Relaxed structures: TaCo2

In TaCo2, one Co atom in 16 was replaced by As or Sn. All runs used one cell of 24 atoms, in which the atoms and the lattice relaxed.

As substituting for Co in TaCo2 (Fd-3m), 1 in 16, spin-polarized, relaxed in PBEsol:
{"group": "R-3m", "cell": {"a": 9.466, "c": 11.436}, "sites": [["As", "3a", 0, 0, 0], ["Co", "9e", 0, 0.5, 0], ["Co", "18g", 0, 0.2491, 0.5], ["Co", "18h", 0.0843, 0.1686, 0.1675], ["Ta", "6c", 0, 0, 0.3748], ["Ta", "18h", 0.0063, 0.5031, 0.3751]]}

As substituting for Co in TaCo2 (Fd-3m), 1 in 16, spin-polarized, relaxed in r2SCAN (doubtful):
{"group": "R-3m", "cell": {"a": 9.593, "c": 11.711}, "sites": [["As", "3a", 0, 0, 0], ["Co", "9e", 0, 0.5, 0], ["Co", "18g", 0, 0.2499, 0.5], ["Co", "18h", 0.0843, 0.1686, 0.1683], ["Ta", "6c", 0, 0, 0.3765], ["Ta", "18h", 0.0043, 0.5022, 0.3755]]}

Sn substituting for Co in TaCo2 (Fd-3m), 1 in 16, spin-polarized, relaxed in PBEsol:
{"group": "R-3m", "cell": {"a": 9.514, "c": 11.601}, "sites": [["Co", "9e", 0, 0.5, 0], ["Co", "18g", 0, 0.2501, 0.5], ["Co", "18h", 0.0847, 0.1694, 0.1751], ["Sn", "3a", 0, 0, 0], ["Ta", "6c", 0, 0, 0.3781], ["Ta", "18h", 0.0121, 0.506, 0.3756]]}

Sn substituting for Co in TaCo2 (Fd-3m), 1 in 16, spin-polarized, relaxed in r2SCAN (doubtful):
{"group": "R-3m", "cell": {"a": 9.649, "c": 11.853}, "sites": [["Co", "9e", 0, 0.5, 0], ["Co", "18g", 0, 0.2498, 0.5], ["Co", "18h", 0.0856, 0.1712, 0.1736], ["Sn", "3a", 0, 0, 0], ["Ta", "6c", 0, 0, 0.3798], ["Ta", "18h", 0.0098, 0.5049, 0.3761]]}
